Relaxed structures: MgSiP2

In MgSiP2, one Si atom in 10 was replaced by Nb, Rh or Ir. All runs used one cell of 40 atoms, in which the atoms and the lattice relaxed.

Nb substituting for Si in MgSiP2 (I-42d), 1 in 10, spin-polarized, relaxed in r2SCAN (VASP):
{"group": "I-4", "cell": {"a": 12.759, "c": 10.377}, "sites": [["Mg", "2b", 0, 0, 0.5], ["Mg", "2d", 0, 0.5, 0.75], ["Mg", "8g", 0.0951, 0.6992, 0.0046], ["Mg", "8g", 0.101, 0.1994, 0.254], ["Nb", "2a", 0, 0, 0], ["P", "8g", 0.0314, 0.3591, 0.3753], ["P", "8g", 0.0396, 0.8314, 0.6224], ["P", "8g", 0.0639, 0.8634, 0.1383], ["P", "8g", 0.0674, 0.342, 0.8727], ["P", "8g", 0.2389, 0.7551, 0.3826], ["Si", "2c", 0, 0.5, 0.25], ["Si", "8g", 0.1012, 0.6991, 0.5007], ["Si", "8g", 0.1042, 0.2058, 0.7413]]}

Nb substituting for Si in MgSiP2 (I-42d), 1 in 10, spin-polarized, relaxed in PBEsol (VASP):
{"group": "I-4", "cell": {"a": 12.786, "c": 10.287}, "sites": [["Mg", "2b", 0, 0, 0.5], ["Mg", "2d", 0, 0.5, 0.75], ["Mg", "8g", 0.0945, 0.6987, 0.0063], ["Mg", "8g", 0.1007, 0.1984, 0.2522], ["Nb", "2a", 0, 0, 0], ["P", "8g", 0.0311, 0.3582, 0.3742], ["P", "8g", 0.0395, 0.8316, 0.6226], ["P", "8g", 0.0649, 0.8646, 0.1369], ["P", "8g", 0.0673, 0.3425, 0.8731], ["P", "8g", 0.2398, 0.7552, 0.3837], ["Si", "2c", 0, 0.5, 0.25], ["Si", "8g", 0.1013, 0.6995, 0.5006], ["Si", "8g", 0.1043, 0.2067, 0.7409]]}

Nb substituting for Si in MgSiP2 (I-42d), 1 in 10, spin-polarized, relaxed in GAM (VASP):
{"group": "I-4", "cell": {"a": 12.695, "c": 10.43}, "sites": [["Mg", "2b", 0, 0, 0.5], ["Mg", "2c", 0, 0.5, 0.25], ["Mg", "8g", 0.0957, 0.699, 0.9958], ["Mg", "8g", 0.1009, 0.1999, 0.7462], ["Nb", "2a", 0, 0, 0], ["P", "8g", 0.0309, 0.3594, 0.6246], ["P", "8g", 0.0395, 0.8309, 0.3772], ["P", "8g", 0.064, 0.8635, 0.8622], ["P", "8g", 0.0679, 0.3417, 0.1271], ["P", "8g", 0.2379, 0.7557, 0.618], ["Si", "2d", 0, 0.5, 0.75], ["Si", "8g", 0.1011, 0.6991, 0.4991], ["Si", "8g", 0.1039, 0.2053, 0.258]]}

Rh substituting for Si in MgSiP2 (I-42d), 1 in 10, spin-polarized, relaxed in r2SCAN (VASP):
{"group": "I-4", "cell": {"a": 12.797, "c": 10.168}, "sites": [["Mg", "2a", 0, 0, 0], ["Mg", "2c", 0, 0.5, 0.25], ["Mg", "8g", 0.0993, 0.8027, 0.7468], ["Mg", "8g", 0.0997, 0.3025, 0.503], ["P", "8g", 0.0312, 0.6432, 0.8725], ["P", "8g", 0.0409, 0.1675, 0.1248], ["P", "8g", 0.0625, 0.1331, 0.6245], ["P", "8g", 0.0667, 0.6577, 0.3759], ["P", "8g", 0.2349, 0.2421, 0.8768], ["Rh", "2b", 0, 0, 0.5], ["Si", "2d", 0, 0.5, 0.75], ["Si", "8g", 0.1007, 0.7977, 0.2487], ["Si", "8g", 0.1008, 0.2995, 0.9999]]}

Rh substituting for Si in MgSiP2 (I-42d), 1 in 10, spin-polarized, relaxed in PBEsol (VASP):
{"group": "I-4", "cell": {"a": 12.852, "c": 10.029}, "sites": [["Mg", "2b", 0, 0, 0.5], ["Mg", "2d", 0, 0.5, 0.75], ["Mg", "8g", 0.0986, 0.196, 0.2436], ["Mg", "8g", 0.1, 0.6961, 0.0058], ["P", "8g", 0.03, 0.3554, 0.3703], ["P", "8g", 0.0412, 0.8328, 0.6253], ["P", "8g", 0.0638, 0.8679, 0.1222], ["P", "8g", 0.0662, 0.3426, 0.8773], ["P", "8g", 0.2359, 0.7584, 0.3769], ["Rh", "2a", 0, 0, 0], ["Si", "2c", 0, 0.5, 0.25], ["Si", "8g", 0.1003, 0.203, 0.749], ["Si", "8g", 0.1013, 0.7011, 0.4996]]}

Rh substituting for Si in MgSiP2 (I-42d), 1 in 10, spin-polarized, relaxed in GAM (VASP):
{"group": "I-4", "cell": {"a": 12.707, "c": 10.288}, "sites": [["Mg", "2a", 0, 0, 0], ["Mg", "2c", 0, 0.5, 0.25], ["Mg", "8g", 0.0992, 0.3015, 0.5026], ["Mg", "8g", 0.1, 0.8022, 0.7492], ["P", "8g", 0.031, 0.6421, 0.8735], ["P", "8g", 0.0403, 0.1683, 0.1241], ["P", "8g", 0.0623, 0.1333, 0.6274], ["P", "8g", 0.0673, 0.6583, 0.3751], ["P", "8g", 0.2346, 0.2425, 0.8772], ["Rh", "2b", 0, 0, 0.5], ["Si", "2d", 0, 0.5, 0.75], ["Si", "8g", 0.1007, 0.3001, 0.0001], ["Si", "8g", 0.1013, 0.7977, 0.2477]]}

Ir substituting for Si in MgSiP2 (I-42d), 1 in 10, spin-polarized, relaxed in r2SCAN (VASP):
{"group": "I-4", "cell": {"a": 12.795, "c": 10.181}, "sites": [["Ir", "2b", 0, 0, 0.5], ["Mg", "2a", 0, 0, 0], ["Mg", "2c", 0, 0.5, 0.25], ["Mg", "8g", 0.0995, 0.8025, 0.7471], ["Mg", "8g", 0.0996, 0.3028, 0.503], ["P", "8g", 0.031, 0.6432, 0.8725], ["P", "8g", 0.0409, 0.1674, 0.1248], ["P", "8g", 0.0625, 0.1332, 0.6245], ["P", "8g", 0.0667, 0.6579, 0.3758], ["P", "8g", 0.2351, 0.2422, 0.8771], ["Si", "2d", 0, 0.5, 0.75], ["Si", "8g", 0.1009, 0.7975, 0.2482], ["Si", "8g", 0.1009, 0.2995, 0]]}

Ir substituting for Si in MgSiP2 (I-42d), 1 in 10, spin-polarized, relaxed in PBEsol (VASP):
{"group": "I-4", "cell": {"a": 12.847, "c": 10.053}, "sites": [["Ir", "2b", 0, 0, 0.5], ["Mg", "2a", 0, 0, 0], ["Mg", "2c", 0, 0.5, 0.25], ["Mg", "8g", 0.0991, 0.8037, 0.7444], ["Mg", "8g", 0.0998, 0.3042, 0.5059], ["P", "8g", 0.0298, 0.6445, 0.8705], ["P", "8g", 0.0411, 0.1673, 0.125], ["P", "8g", 0.0637, 0.1325, 0.6229], ["P", "8g", 0.0662, 0.6576, 0.377], ["P", "8g", 0.2362, 0.2418, 0.8775], ["Si", "2d", 0, 0.5, 0.75], ["Si", "8g", 0.1006, 0.7968, 0.2482], ["Si", "8g", 0.1015, 0.299, 0.9998]]}

Ir substituting for Si in MgSiP2 (I-42d), 1 in 10, spin-polarized, relaxed in GAM (VASP):
{"group": "I-4", "cell": {"a": 12.711, "c": 10.281}, "sites": [["Ir", "2b", 0, 0, 0.5], ["Mg", "2a", 0, 0, 0], ["Mg", "2c", 0, 0.5, 0.25], ["Mg", "8g", 0.0994, 0.3021, 0.5023], ["Mg", "8g", 0.1, 0.8019, 0.7487], ["P", "8g", 0.0309, 0.6423, 0.8734], ["P", "8g", 0.0405, 0.1681, 0.1245], ["P", "8g", 0.0621, 0.1329, 0.6256], ["P", "8g", 0.0674, 0.6583, 0.3752], ["P", "8g", 0.2344, 0.2422, 0.8772], ["Si", "2d", 0, 0.5, 0.75], ["Si", "8g", 0.1007, 0.2999, 0.0002], ["Si", "8g", 0.1012, 0.7978, 0.2479]]}
